Relaxed structures: NbWN2Cl2

Sheets with different numbers of (100) layers were taken from layered NbWN2Cl2, stacked as in the bulk. Indices refer to the conventional cell of the ordered crystal (Cm). On the hexagonal axes of the simpler crystal in which Nb and W aren't told apart, (100) is of the type {0001}. Each sheet stands free in vacuum, and its atoms and in-plane lattice relaxed.

A sheet of NbWN2Cl2 (Cm), 1 layer, unstable to distortion according to a learned potential, relaxed in PBE+D3(BJ) (VASP):
6
Lattice="5.3722 0 0 0 3.0961 0 0 0 15.8589" pbc="T T F"
N 0.962 1.548 6.513
N 3.473 0 6.561
Nb 0.01 0 7.493
W 2.678 1.548 7.455
Cl 0.916 1.548 9.337
Cl 3.601 0 9.387

A sheet of NbWN2Cl2 (Cm), 2 layers, relaxed in PBE+D3(BJ) (VASP):
12
Lattice="5.3532 0 0 0 3.088 0 0 0 21.3704" pbc="T T F"
N 3.465 0 6.528
N 0.966 1.544 6.472
W 2.671 1.544 7.443
Nb 0.012 0 7.461
Cl 3.588 0 9.333
Cl 0.914 1.544 9.281
N 0.08 0 12.053
N 2.607 1.544 12.098
W 1.792 0 13.033
Nb 4.488 1.544 13.042
Cl 0.039 0 14.887
Cl 2.709 1.544 14.931
